Relaxed structures: Sn6SSe2Te3

Biaxial strain was applied to Sn6SSe2Te3 in the (001) plane. Positive strain is tensile. Indices refer to the conventional cell of the ordered crystal (C2/m). On the hexagonal axes of the simpler crystal in which S and Se aren't told apart, (001) is of the type {0001}. The atoms and the rest of the lattice relaxed, so that the only stress is the imposed one.

Sn6SSe2Te3 (C2/m), -1% biaxial strain in the (001) plane, relaxed in PBEsol (VASP):
{"group": "C2/m", "cell": {"a": 7.388, "b": 12.801, "c": 7.486, "beta": 109.26}, "sites": [["S", "2c", 0, 0, 0.5], ["Se", "4h", 0, 0.334, 0.5], ["Sn", "4i", 0.2493, 0, 0.2684], ["Sn", "8j", 0.239, 0.1631, 0.7281], ["Te", "2b", 0, 0.5, 0], ["Te", "4g", 0, 0.1699, 0]]}

Sn6SSe2Te3 (C2/m), +1% biaxial strain in the (001) plane, relaxed in PBEsol (VASP):
{"group": "C2/m", "cell": {"a": 7.538, "b": 13.06, "c": 7.353, "beta": 110.03}, "sites": [["S", "2c", 0, 0, 0.5], ["Se", "4h", 0, 0.334, 0.5], ["Sn", "4i", 0.25, 0.5, 0.7298], ["Sn", "8j", 0.2391, 0.1632, 0.7275], ["Te", "2b", 0, 0.5, 0], ["Te", "4g", 0, 0.1696, 0]]}

Sn6SSe2Te3 (C2/m), +2% biaxial strain in the (001) plane, relaxed in PBEsol (VASP):
{"group": "C2/m", "cell": {"a": 7.612, "b": 13.189, "c": 7.288, "beta": 110.43}, "sites": [["S", "2c", 0, 0, 0.5], ["Se", "4h", 0, 0.3341, 0.5], ["Sn", "4i", 0.2497, 0.5, 0.7288], ["Sn", "8j", 0.2391, 0.1632, 0.7272], ["Te", "2b", 0, 0.5, 0], ["Te", "4g", 0, 0.1695, 0]]}

Sn6SSe2Te3 (C2/m), +2% biaxial strain in the (001) plane, other dimensions held, relaxed in PBEsol (VASP):
{"group": "C2/m", "cell": {"a": 7.612, "b": 13.189, "c": 7.436, "beta": 110.01}, "sites": [["S", "2c", 0, 0, 0.5], ["Se", "4h", 0, 0.3339, 0.5], ["Sn", "4i", 0.2499, 0.5, 0.7299], ["Sn", "8j", 0.2393, 0.1632, 0.728], ["Te", "2b", 0, 0.5, 0], ["Te", "4g", 0, 0.1693, 0]]}
